Fe5Si (Cmmm)

The starting structure is a calculated one from the Alexandria database (agm003197342).

PBEsol: plane-wave DFT (VASP), gave the structure
PET-OMat-S: machine-learned potential, relaxed for itself
r2SCAN: meta-GGA DFT (VASP), at the PBEsol geometry
MVS: meta-GGA DFT (VASP), at the PBEsol geometry

Computing times, on virtual CPUs of a shared Intel Xeon server
Method | k-points | One run
PBEsol (VASP) | 13×9×13 | not given
r2SCAN (VASP) | 13×9×13 | not given
MVS (VASP) | 13×9×13 | not given
PET-OMat-S | n/a | under 1 s on 1 CPU
PBEsol+DMFT (w2dynamics) | 12×10×12 | 16 min on 8 CPUs
One run is the wall time to compute the 6-atom cell from scratch, at fixed geometry with those k-points, plus any analysis of its bands, orbitals and charges, which differs between methods. DMFT's k-points and times are for primitive cells, which can have fewer atoms, and one run covers its bands and all the iterations of its loop.

MVS is the meta-GGA “made very simple”, a forerunner of SCAN. The density of states is a broadened average over interpolated bands, and can be 20% or more from the value at the Fermi level itself. Bulk Fe5Si was computed with parallel spins. At its relaxed geometry under PBEsol, the lower of two antiparallel starts ends within 15 meV per magnetic atom, so the true order is left open.

Property | Method and value
Formation energy (eV/atom) | PBEsol gives −0.223, PET-OMat-S gives −0.182
Spin moment per atom (μB) | PBEsol gives 1.46, r2SCAN gives 1.92, MVS gives 2.05
Volume per atom (Å³) | PBEsol gives 10.64, PET-OMat-S gives 11.16
Bulk modulus (GPa) | PET-OMat-S gives 154
Density of states at E_F (states/eV per atom) | PBEsol gives 0.85, r2SCAN gives 0.57, MVS gives 0.63

It has no band gap in PBEsol, and the states at the Fermi level are mainly Fe d. Dynamical mean-field theory (PBEsol+DMFT in w2dynamics; U = 6.6 eV and J = 0.82 eV on Fe d) describes the paramagnet at 600 K. Such results depend on U and J. The paramagnet is a bad metal, in which d electrons of Fe scatter too strongly to form quasiparticles, so it has no mass enhancement. It has unscreened d moments of up to 2.0 μB.

At 0 K, PET-OMat-S finds no imaginary vibration in a supercell of 24 atoms.

{"space_group": "Cmmm (No. 65)", "abc_angstrom": [2.788, 11.795, 3.882], "angles": [90, 90, 90], "sites": [["Si", "2c", 0, 0.5, 0.5], ["Fe", "2a", 0, 0, 0], ["Fe", "4i", 0, 0.3343, 0], ["Fe", "4j", 0, 0.1668, 0.5]]}